Relaxed structures: V5As3

In V5As3, one As atom in 12 (next to 2 As and 8 V) was replaced by Si, P or Ge. All runs used one cell of 32 atoms, in which the atoms and the lattice relaxed.

V5As3 (C2/c), relaxed in r2SCAN:
{"group": "C2/c", "cell": {"a": 10.615, "b": 9.427, "c": 4.879, "beta": 117.36}, "sites": [["As", "4e", 0, 0, 0.75], ["As", "8f", 0.1635, 0.3365, 0.6636], ["V", "4e", 0, 0.5, 0.25], ["V", "8f", 0.079, 0.2274, 0.0791], ["V", "8f", 0.2275, 0.079, 0.7274]]}

V5As3 (C2/c), relaxed in PBEsol:
{"group": "C2/c", "cell": {"a": 10.538, "b": 9.348, "c": 4.867, "beta": 117.5}, "sites": [["As", "4e", 0, 0, 0.25], ["As", "8f", 0.1644, 0.3356, 0.6644], ["V", "4e", 0, 0.5, 0.25], ["V", "8f", 0.0774, 0.2265, 0.0774], ["V", "8f", 0.2265, 0.0774, 0.7265]]}

V5As3 (C2/c), relaxed in HSE06:
{"group": "C2/c", "cell": {"a": 10.554, "b": 9.401, "c": 4.8, "beta": 117.03}, "sites": [["As", "4e", 0, 0.0001, 0.75], ["As", "8f", 0.1624, 0.3376, 0.6625], ["V", "4e", 0, 0.4999, 0.25], ["V", "8f", 0.0816, 0.2281, 0.0819], ["V", "8f", 0.2281, 0.0816, 0.7281]]}

V5As3 (C2/c), relaxed in HSE12s:
{"group": "C2/c", "cell": {"a": 10.534, "b": 9.396, "c": 4.766, "beta": 116.89}, "sites": [["As", "4e", 0, 0, 0.75], ["As", "8f", 0.1619, 0.3381, 0.662], ["V", "4e", 0, 0.5, 0.25], ["V", "8f", 0.0822, 0.2275, 0.0823], ["V", "8f", 0.2275, 0.0822, 0.7275]]}

Si substituting for As (next to 2 As and 8 V) in V5As3 (C2/c), 1 in 12, relaxed in r2SCAN:
32
Lattice="-4.7151 -4.7152 -2.4187 4.7151 -4.7152 -2.4187 0 0 9.6746" pbc="T T T"
As -0.001 -9.423 -3.562
V 0.742 -7.306 -2.397
As -1.546 -6.262 -2.421
V 2.584 -5.452 -2.411
V 0 -4.721 -1.212
V -0.726 -7.314 -0.014
As 1.551 -6.264 0
V -2.6 -5.442 0.015
V 2.592 -3.976 0.02
As -1.544 -3.171 -0.003
V 0.734 -2.129 0.01
V 0 -4.715 1.209
Si 4.713 -4.715 1.209
V 0.734 -7.301 2.409
As -1.544 -6.26 2.422
V 2.592 -5.454 2.398
V -2.6 -3.988 2.403
As 1.551 -3.167 2.419
V -0.726 -2.117 2.432
V 0 -4.709 3.63
V -0.749 -7.292 4.841
As 1.54 -6.258 4.838
V -2.576 -5.463 4.834
V 2.584 -3.978 4.829
As -1.546 -3.169 4.84
V 0.742 -2.124 4.816
As -4.714 -4.715 6.047
V 0 -4.715 6.047
As -0.001 -0.008 5.981
V -2.576 -3.967 7.259
As 1.54 -3.172 7.256
V -0.749 -2.139 7.252

Si substituting for As (next to 2 As and 8 V) in V5As3 (C2/c), 1 in 12, relaxed in PBEsol:
32
Lattice="-4.6757 -4.6758 -2.4153 4.6757 -4.6758 -2.4153 0 -0.0004 9.6619" pbc="T T T"
As 0 -9.347 -3.56
V 0.722 -7.246 -2.399
As -1.541 -6.217 -2.417
V 2.568 -5.393 -2.409
V 0 -4.679 -1.209
V -0.712 -7.25 -0.014
As 1.545 -6.218 0
V -2.575 -5.389 0.014
V 2.571 -3.956 0.017
As -1.54 -3.136 -0.005
V 0.715 -2.107 0.008
V -0.001 -4.676 1.208
V 0.715 -7.245 2.408
As -1.54 -6.216 2.42
V 2.571 -5.396 2.399
V -2.575 -3.963 2.402
As 1.545 -3.134 2.416
V -0.712 -2.102 2.429
V 0 -4.672 3.625
Si -0.001 0 3.623
V -0.725 -7.24 4.836
As 1.536 -6.215 4.828
V -2.563 -5.401 4.828
V 2.568 -3.959 4.825
As -1.541 -3.135 4.832
V 0.722 -2.106 4.814
As -4.675 -4.676 6.039
V 0 -4.676 6.039
As 0 -0.004 5.976
V -2.563 -3.951 7.249
As 1.536 -3.137 7.249
V -0.725 -2.112 7.241

Si substituting for As (next to 2 As and 8 V) in V5As3 (C2/c), 1 in 12, relaxed in HSE06:
32
Lattice="-4.7045 -4.7047 -2.3793 4.7045 -4.7047 -2.3793 0 -0.0016 9.5203" pbc="T T T"
As 0.001 -9.402 -3.51
V 0.768 -7.282 -2.366
As -1.528 -6.235 -2.375
V 2.566 -5.472 -2.371
V 0.001 -4.707 -1.193
V -0.761 -7.293 0
As 1.529 -6.233 0.005
V -2.584 -5.466 0.009
V 2.582 -3.939 0.008
As -1.527 -3.179 0.003
V 0.767 -2.132 0.009
V -0.001 -4.705 1.191
Si 4.703 -4.705 1.191
V 0.767 -7.278 2.373
As -1.527 -6.232 2.379
V 2.582 -5.472 2.373
V -2.584 -3.945 2.373
As 1.529 -3.177 2.376
V -0.761 -2.118 2.382
V 0.001 -4.704 3.574
V 0.768 -2.129 4.748
V -0.774 -7.266 4.762
As 1.527 -6.234 4.76
V -2.565 -5.479 4.759
V 2.566 -3.938 4.753
As -1.528 -3.176 4.756
As 0.001 -0.009 5.892
V -0.001 -4.706 5.951
As 4.703 -4.706 5.951
V -2.565 -3.933 7.142
As 1.527 -3.178 7.142
V -0.774 -2.146 7.14

Si substituting for As (next to 2 As and 8 V) in V5As3 (C2/c), 1 in 12, relaxed in HSE12s:
32
Lattice="-4.7009 -4.7005 -2.3639 4.7009 -4.7005 -2.3639 0 -0.0022 9.46" pbc="T T T"
As 0.001 -9.393 -3.489
V 0.773 -7.281 -2.352
As -1.522 -6.226 -2.359
V 2.57 -5.475 -2.352
V 0.002 -4.702 -1.186
V -0.766 -7.291 0.003
As 1.524 -6.223 0.003
V -2.587 -5.469 0.007
V 2.586 -3.93 0.008
As -1.523 -3.183 0.002
V 0.771 -2.125 0.012
V 0 -4.701 1.184
V 0.771 -7.277 2.355
As -1.523 -6.22 2.365
V 2.586 -5.473 2.359
V -2.587 -3.934 2.36
As 1.524 -3.179 2.364
V -0.766 -2.111 2.364
Si -0.001 -0.001 3.547
V 0.002 -4.7 3.553
V -0.778 -7.266 4.733
As 1.522 -6.224 4.732
V -2.57 -5.48 4.73
V 2.57 -3.927 4.719
As -1.522 -3.177 4.726
V 0.773 -2.122 4.719
V -0.003 -4.702 5.914
As 4.699 -4.702 5.914
As 0.001 -0.009 5.856
V -2.57 -3.925 7.097
As 1.522 -3.181 7.095
V -0.778 -2.139 7.094

P substituting for As (next to 2 As and 8 V) in V5As3 (C2/c), 1 in 12, relaxed in r2SCAN:
32
Lattice="-4.7017 -4.7015 -2.4237 4.7017 -4.7015 -2.4237 0 -0.0024 9.6992" pbc="T T T"
As 0 -9.398 -3.593
V 0.728 -7.308 -2.379
As -1.544 -6.24 -2.432
V 2.577 -5.435 -2.412
V 0 -4.711 -1.21
V -0.716 -7.318 -0.04
As 1.547 -6.248 0.005
V -2.616 -5.412 0.046
V 2.607 -3.973 0.042
As -1.537 -3.157 -0.005
V 0.735 -2.124 0.015
V -0.004 -4.702 1.214
P 4.698 -4.702 1.214
V 0.735 -7.281 2.412
As -1.537 -6.247 2.432
V 2.607 -5.432 2.385
V -2.616 -3.992 2.381
As 1.547 -3.157 2.422
V -0.716 -2.086 2.467
V 0 -4.693 3.637
As 1.535 -6.24 4.849
V -2.569 -5.453 4.842
V 2.577 -3.97 4.839
V 0.728 -2.097 4.806
V -0.746 -7.273 4.859
As -1.544 -3.165 4.859
As 0 -0.007 6.02
As -4.7 -4.704 6.063
V 0.003 -4.704 6.063
V -2.569 -3.954 7.284
As 1.535 -3.167 7.277
V -0.746 -2.135 7.267

P substituting for As (next to 2 As and 8 V) in V5As3 (C2/c), 1 in 12, relaxed in PBEsol:
32
Lattice="-4.6642 -4.6641 -2.4178 4.6642 -4.6641 -2.4178 0 -0.0017 9.6746" pbc="T T T"
As 0 -9.326 -3.586
V 0.71 -7.255 -2.378
As -1.537 -6.197 -2.422
V 2.562 -5.38 -2.408
V 0 -4.67 -1.206
V -0.705 -7.261 -0.037
As 1.538 -6.203 0.004
V -2.595 -5.364 0.04
V 2.591 -3.952 0.039
As -1.534 -3.126 -0.004
V 0.718 -2.102 0.013
V -0.004 -4.665 1.21
P 4.663 -4.665 1.21
V 0.718 -7.228 2.407
As -1.534 -6.204 2.424
V 2.591 -5.377 2.382
V -2.595 -3.965 2.381
As 1.538 -3.126 2.417
V -0.705 -2.068 2.457
V 0 -4.659 3.627
V -0.722 -7.222 4.846
As 1.533 -6.198 4.835
V -2.558 -5.393 4.831
V 2.562 -3.949 4.828
As -1.537 -3.132 4.842
V 0.71 -2.075 4.798
V 0.004 -4.666 6.047
As 0 -0.004 6.006
V -0.722 -2.109 7.249
V -2.558 -3.938 7.264
As 1.533 -3.133 7.26
As 0.001 -0.001 8.465

P substituting for As (next to 2 As and 8 V) in V5As3 (C2/c), 1 in 12, relaxed in HSE06:
32
Lattice="-4.6916 -4.691 -2.3836 4.6916 -4.691 -2.3836 0 -0.0014 9.537" pbc="T T T"
As 0 -9.375 -3.535
As -1.529 -6.211 -2.381
V 2.561 -5.451 -2.376
V 0.754 -7.282 -2.342
V 0 -4.694 -1.193
V -0.746 -7.296 -0.033
As 1.526 -6.217 0.002
V -2.601 -5.431 0.043
V 2.597 -3.934 0.04
As -1.52 -3.162 0.003
V 0.764 -2.125 0.014
V -0.003 -4.692 1.193
P 4.689 -4.692 1.193
V 2.597 -5.449 2.346
V -2.601 -3.952 2.342
V 0.764 -7.258 2.372
As -1.52 -6.221 2.383
As 1.526 -3.166 2.384
V -0.746 -2.087 2.419
V 0 -4.689 3.578
V 0.754 -2.101 4.727
V -0.77 -7.245 4.774
As 1.523 -6.215 4.767
V -2.557 -5.468 4.759
V 2.561 -3.932 4.761
As -1.529 -3.172 4.767
As 0 -0.008 5.921
As -4.69 -4.692 5.961
V 0.001 -4.692 5.961
V -0.77 -2.14 7.148
V -2.557 -3.917 7.164
As 1.523 -3.17 7.155

P substituting for As (next to 2 As and 8 V) in V5As3 (C2/c), 1 in 12, relaxed in HSE12s:
32
Lattice="-4.6901 -4.6887 -2.3653 4.6901 -4.6887 -2.3653 0 -0.0052 9.4712" pbc="T T T"
As 0.002 -9.369 -3.51
As -1.524 -6.204 -2.36
V 2.57 -5.451 -2.364
V 0.758 -7.29 -2.311
V 0.001 -4.693 -1.183
V -0.749 -7.305 -0.041
As 1.522 -6.21 0.008
V 2.602 -3.925 0.042
As -1.515 -3.164 0.004
V 0.769 -2.119 0.011
V -2.612 -5.433 0.062
V -0.006 -4.691 1.186
P 4.681 -4.691 1.186
V 2.602 -5.456 2.331
V -2.612 -3.948 2.31
V 0.769 -7.263 2.362
As -1.515 -6.217 2.368
As 1.522 -3.171 2.365
V -0.749 -2.076 2.414
V 0.001 -4.688 3.556
V -0.778 -7.248 4.736
As 1.518 -6.212 4.734
V -2.56 -5.475 4.737
V 2.57 -3.931 4.736
As -1.524 -3.178 4.733
V 0.758 -2.091 4.683
As -4.687 -4.693 5.922
V 0.002 -4.693 5.922
As 0.002 -0.012 5.882
V -2.56 -3.912 7.107
As 1.518 -3.175 7.11
V -0.778 -2.139 7.108

Ge substituting for As (next to 2 As and 8 V) in V5As3 (C2/c), 1 in 12, relaxed in r2SCAN:
32
Lattice="-4.7226 -4.7228 -2.4274 4.7226 -4.7228 -2.4274 0 0.0006 9.7084" pbc="T T T"
As 0 -9.444 -3.614
V 0.752 -7.289 -2.436
As -1.544 -6.271 -2.422
V 2.577 -5.47 -2.43
V 0 -4.721 -1.216
V -0.746 -7.29 0.007
As 1.547 -6.268 -0.005
V -2.568 -5.473 -0.009
V 2.566 -3.975 -0.006
As -1.547 -3.181 0.001
V 0.743 -2.146 -0.002
V 0.002 -4.723 1.213
V 0.743 -7.299 2.428
As -1.547 -6.265 2.426
V 2.566 -5.47 2.433
V -2.568 -3.972 2.436
As 1.547 -3.177 2.431
V -0.746 -2.156 2.42
V 0 -4.724 3.642
Ge 0 0 3.641
As -1.544 -3.174 4.848
V -0.749 -7.297 4.854
As 1.544 -6.267 4.853
V -2.574 -5.467 4.856
V 2.577 -3.975 4.856
V 0.752 -2.156 4.863
As 0 -0.001 6.04
V -0.002 -4.722 6.067
V -2.574 -3.977 7.279
As 1.544 -3.177 7.282
V -0.749 -2.147 7.281
As 0.001 0.001 8.495

Ge substituting for As (next to 2 As and 8 V) in V5As3 (C2/c), 1 in 12, relaxed in PBEsol:
32
Lattice="-4.6796 -4.6796 -2.4255 4.6796 -4.6796 -2.4255 0 -0.0002 9.7025" pbc="T T T"
As 0 -9.358 -3.613
V 0.728 -7.228 -2.435
As -1.54 -6.223 -2.42
V 2.563 -5.403 -2.427
V 0 -4.677 -1.215
V -0.722 -7.229 0.006
As 1.542 -6.221 -0.004
V -2.55 -5.406 -0.01
V 2.548 -3.956 -0.007
As -1.542 -3.142 0.005
V 0.719 -2.118 -0.003
V 0.004 -4.68 1.213
V 0.719 -7.242 2.428
As -1.542 -6.217 2.421
V 2.548 -5.404 2.433
V -2.55 -3.953 2.435
As 1.542 -3.139 2.43
V -0.722 -2.131 2.42
V 0 -4.682 3.64
Ge 0 0 3.638
As -1.54 -3.136 4.846
V -0.725 -7.242 4.852
As 1.539 -6.22 4.854
V -2.56 -5.401 4.854
V 2.563 -3.956 4.853
V 0.728 -2.131 4.861
As 0 -0.001 6.038
V -0.004 -4.68 6.064
V -2.56 -3.959 7.275
As 1.539 -3.14 7.274
V -0.725 -2.118 7.276
As 0 0 8.49

Ge substituting for As (next to 2 As and 8 V) in V5As3 (C2/c), 1 in 12, relaxed in HSE06:
32
Lattice="-4.71 -4.7101 -2.3901 4.71 -4.7101 -2.3901 0 -0.0008 9.5619" pbc="T T T"
V 0.776 -7.265 -2.404
As -1.526 -6.245 -2.386
V 2.565 -5.483 -2.39
As -4.709 -4.709 -1.171
V 0.001 -4.709 -1.196
V -0.773 -7.265 0.014
As 1.53 -6.241 0
V -2.556 -5.487 -0.012
V 2.555 -3.939 -0.016
As -1.532 -3.186 0.003
V 0.769 -2.146 -0.003
V 0.003 -4.71 1.196
V 0.769 -7.275 2.395
As -1.532 -6.235 2.388
V 2.555 -5.482 2.407
V -2.556 -3.934 2.404
As 1.53 -3.18 2.391
V -0.773 -2.155 2.377
V 0.001 -4.712 3.587
Ge -0.001 0 3.586
V -0.772 -7.275 4.782
As 1.528 -6.239 4.784
V -2.563 -5.48 4.786
V 2.565 -3.938 4.781
As -1.526 -3.176 4.777
V 0.776 -2.156 4.796
V -0.005 -4.711 5.977
As 0.001 -0.002 5.952
V -2.563 -3.942 7.168
As 1.528 -3.183 7.169
V -0.772 -2.146 7.172
As 0 -0.001 8.367

Ge substituting for As (next to 2 As and 8 V) in V5As3 (C2/c), 1 in 12, relaxed in HSE12s:
32
Lattice="-4.707 -4.7066 -2.3743 4.707 -4.7066 -2.3743 0 -0.0011 9.4993" pbc="T T T"
V 0.782 -7.265 -2.393
As -1.52 -6.236 -2.371
V 2.569 -5.486 -2.369
As -4.706 -4.706 -1.163
V 0.001 -4.706 -1.187
V -0.78 -7.265 0.018
As 1.524 -6.232 0.001
V -2.559 -5.489 -0.016
V 2.56 -3.93 -0.019
As -1.527 -3.189 0.003
V 0.775 -2.138 0.001
V 0.003 -4.707 1.188
V 0.775 -7.276 2.375
As -1.527 -6.226 2.373
V 2.56 -5.484 2.395
V -2.559 -3.925 2.392
As 1.524 -3.182 2.375
V -0.78 -2.149 2.358
V 0.001 -4.708 3.563
Ge 0 0 3.562
V 2.569 -3.929 4.745
As -1.52 -3.178 4.747
V -0.777 -7.277 4.755
As 1.522 -6.229 4.753
V -2.569 -5.482 4.752
V 0.782 -2.149 4.769
V -0.005 -4.708 5.938
As 4.706 -4.708 5.938
As 0.001 -0.002 5.913
V -2.569 -3.933 7.123
As 1.522 -3.186 7.122
V -0.777 -2.138 7.121
